Crystal record: Ca6PdBi2 (P-62m)

The starting structure is a calculated one from the Alexandria database (agm002331546).

Our DFT code relaxed the cell in r2SCAN, with our DFT code's soft PAW datasets, plane waves to 500 eV, Gaussian smearing of 0.1 eV. That geometry also served for the hybrid HSE06 (our DFT code). A copy was also relaxed with PBEsol (our DFT code) and the machine-learned potential PET-OMat-S.

Computing times, on virtual CPUs of a shared AMD EPYC server
Method | k-points | One run
r2SCAN (our DFT code) | 4×4×7 | 58 s on 1 CPU
r2SCAN (GPAW) | 4×4×7 | not given
PBEsol (our DFT code) | 4×4×7 | 34 s on 1 CPU
r2SCAN+SOC (our DFT code) | 4×4×7 | 82 s on 2 CPUs
HSE06 (our DFT code) | 4×4×7 | 68 s on 6 CPUs
PET-OMat-S | n/a | under 1 s on 1 CPU
One run is the wall time to compute the 9-atom cell from scratch, at fixed geometry with those k-points, plus any analysis of its bands, orbitals and charges, which differs between methods.

HSE06 tends to make a metal's bands too wide and its moments too large, so a GGA is often nearer to measurement. The density of states is a broadened average over interpolated bands, and can be 20% or more from the value at the Fermi level itself.

data_Ca6PdBi2
_symmetry_space_group_name_H-M 'P-62m'
_symmetry_Int_Tables_number 189
_cell_length_a 8.445
_cell_length_b 8.445
_cell_length_c 4.534
_cell_angle_alpha 90
_cell_angle_beta 90
_cell_angle_gamma 120
loop_
_atom_site_label
_atom_site_fract_x
_atom_site_fract_y
_atom_site_fract_z
Ca1 0 0.4075 0
Ca2 0 0.7571 0.5
Pd1 0 0 0
Bi1 0.3333 0.6667 0.5

Formation energy (eV/atom): r2SCAN gives −0.750, PBEsol gives −0.673, PET-OMat-S gives −0.644
Volume per atom (Å³): r2SCAN gives 31.12, PBEsol gives 30.15, PET-OMat-S gives 31.71
Bulk modulus (GPa): PBEsol gives 37, PET-OMat-S gives 32
Density of states at E_F (states/eV per atom): r2SCAN gives 0.64, HSE06 gives 0.51, PBEsol gives 0.71
Shear modulus (GPa): PBEsol gives 20, PET-OMat-S gives 18
Debye temperature from elasticity (K): PBEsol gives 220, PET-OMat-S gives 213
Highest phonon at Γ (cm⁻¹): PBEsol gives 221, PET-OMat-S gives 209

It has no band gap in r2SCAN. It has none in HSE06 either.

At 0 K, PBEsol finds no imaginary vibration at the zone centre.